Relaxed structures from a DFT study of F on S's site in WS2 (P63/mmc)

They can include metastable forms and reference structures, such as a clean host or a free molecule. Learned potentials proposed many of the starting structures, and made any amorphous part.

A periodic cell (FS35W18, charge -1), relaxed in DD-RSH-CAM:
54
Lattice="9.5115 0 0 4.7557 8.2372 0 0 0 12.4942" pbc="T T T"
S 1.59 0.924 1.576
S 4.759 0.924 1.579
S 7.928 0.923 1.576
S 3.174 3.668 1.578
S 6.343 3.667 1.579
S 9.514 3.668 1.573
S 4.758 6.414 1.578
S 7.93 6.417 1.578
S 11.098 6.417 1.578
W 3.168 1.834 3.13
W 6.341 1.833 3.13
W 9.51 1.834 3.126
W 4.754 4.579 3.13
W 7.926 4.579 3.127
W 11.094 4.579 3.126
W 6.339 7.327 3.128
W 9.51 7.326 3.13
W 12.68 7.327 3.129
S 1.585 0.924 4.68
S 4.759 0.923 4.681
S 7.933 0.924 4.681
S 3.171 3.67 4.68
S 6.347 3.669 4.68
S 9.515 3.667 4.68
S 4.759 6.415 4.679
S 7.929 6.413 4.679
S 11.1 6.413 4.679
F 9.491 1.289 7.813
S 3.126 1.864 7.783
S 6.379 1.855 7.784
S 4.756 4.572 7.822
S 6.343 7.307 7.805
S 9.508 7.305 7.799
S 12.673 7.281 7.802
S 7.999 4.516 7.865
S 11.036 4.514 7.853
W 1.526 0.943 9.308
W 4.759 0.924 9.309
W 7.993 0.918 9.297
W 3.165 3.678 9.371
W 6.359 3.677 9.367
W 4.761 6.416 9.358
W 7.928 6.417 9.372
W 11.101 6.412 9.367
W 9.521 3.724 9.533
S 3.145 1.8 10.863
S 6.369 1.799 10.857
S 9.502 1.828 10.903
S 4.76 4.58 10.919
S 6.343 7.38 10.889
S 9.51 7.359 10.888
S 12.685 7.371 10.891
S 7.876 4.624 10.969
S 11.146 4.625 10.973
